Crystal record: Rb3KZn2Pb2 (Pm)

This crystal was modelled from Rb3KCd2Pb2 (Pm) by replacing Cd by Zn.

How was it computed?
We optimised the atoms and lattice with plane-wave PBEsol in VASP, keeping the symmetry. We then ran the hybrid HSE06 (VASP) and the hybrid HSEsol (VASP) on the result. For comparison we relaxed it with the machine-learned potential PET-OMAD-S.

Computing times, on virtual CPUs of a shared Intel Xeon server
Method | k-points | One run
PBEsol (VASP) | 4×4×4 | 3.7 min on 1 CPU
HSE06 (VASP) | 2×2×2 | 3 min on 6 CPUs
HSEsol (VASP) | 2×2×2 | 2.6 min on 6 CPUs
PET-OMAD-S | n/a | under 1 s on 1 CPU
One run is the wall time to compute the 8-atom cell from scratch, at fixed geometry with those k-points, plus any analysis of its bands, orbitals and charges, which differs between methods.

Spin-orbit coupling is left out of the properties listed below, though the crystal holds Pb. HSEsol is HSE06's screened hybrid on PBEsol in place of PBE.

What does the calculation predict?
Property | Method and value
Band gap (eV) | PBEsol gives 0.19, HSE06 gives 0.60, HSEsol gives 0.55
Formation energy (eV/atom) | PBEsol gives −0.088, PET-OMAD-S gives −0.094
Volume per atom (Å³) | PBEsol gives 38.28, PET-OMAD-S gives 38.87
Bulk modulus (GPa) | PBEsol gives 13, PET-OMAD-S gives 11
Shear modulus (GPa) | PBEsol gives 6, PET-OMAD-S gives 6
Debye temperature from elasticity (K) | PBEsol gives 116, PET-OMAD-S gives 117
Highest TO phonon at Γ (cm⁻¹) | PBEsol gives 207, PET-OMAD-S gives 203

r2SCAN-L in the program VASP has no result, as it failed a test of convergence.

What is known of its stability?
At 0 K, PBEsol finds no imaginary vibration at the zone centre.

Where are the atoms?
The crystal is monoclinic (Pm). Its primitive cell in fractional coordinates:
a, b, c = 6.872, 6.596, 7.088 Å; α, β, γ = 90°, 107.57°, 90°
K 0.2872 0.5 0.314
Rb 0.9912 0 0.9937
Rb 0.6436 0 0.325
Rb 0.9465 0.5 0.6492
Zn 0.4697 0.2493 0.8152
Zn 0.4697 0.7507 0.8152
Pb 0.2178 0 0.5616
Pb 0.7095 0.5 0.0781